Relaxed structures: ErZnPb

Biaxial strain was applied to ErZnPb in the (001) plane. Positive strain is tensile. The atoms and the rest of the lattice relaxed, so that the only stress is the imposed one.

ErZnPb (F-43m), -3% biaxial strain in the (001) plane, spin-polarized, not the ground state, relaxed in PBEsol (VASP):
{"group": "I-4m2", "cell": {"a": 4.561, "c": 6.786}, "sites": [["Er", "2b", 0, 0, 0.5], ["Pb", "2a", 0, 0, 0], ["Zn", "2c", 0, 0.5, 0.25]]}

ErZnPb (F-43m), -1.5% biaxial strain in the (001) plane, spin-polarized, not the ground state, relaxed in PBEsol (VASP):
{"group": "I-4m2", "cell": {"a": 4.631, "c": 6.702}, "sites": [["Er", "2b", 0, 0, 0.5], ["Pb", "2a", 0, 0, 0], ["Zn", "2c", 0, 0.5, 0.25]]}

ErZnPb (F-43m), +1.5% biaxial strain in the (001) plane, spin-polarized, not the ground state, relaxed in PBEsol (VASP):
{"group": "I-4m2", "cell": {"a": 4.772, "c": 6.587}, "sites": [["Er", "2b", 0, 0, 0.5], ["Pb", "2a", 0, 0, 0], ["Zn", "2c", 0, 0.5, 0.25]]}

ErZnPb (F-43m), +3% biaxial strain in the (001) plane, spin-polarized, not the ground state, relaxed in PBEsol (VASP):
{"group": "I-4m2", "cell": {"a": 4.843, "c": 6.537}, "sites": [["Er", "2b", 0, 0, 0.5], ["Pb", "2a", 0, 0, 0], ["Zn", "2d", 0, 0.5, 0.75]]}

ErZnPb (F-43m), +3% biaxial strain in the (001) plane, other dimensions held, spin-polarized, not the ground state, relaxed in PBEsol (VASP):
{"group": "I-4m2", "cell": {"a": 4.843, "c": 6.649}, "sites": [["Er", "2b", 0, 0, 0.5], ["Pb", "2a", 0, 0, 0], ["Zn", "2d", 0, 0.5, 0.75]]}
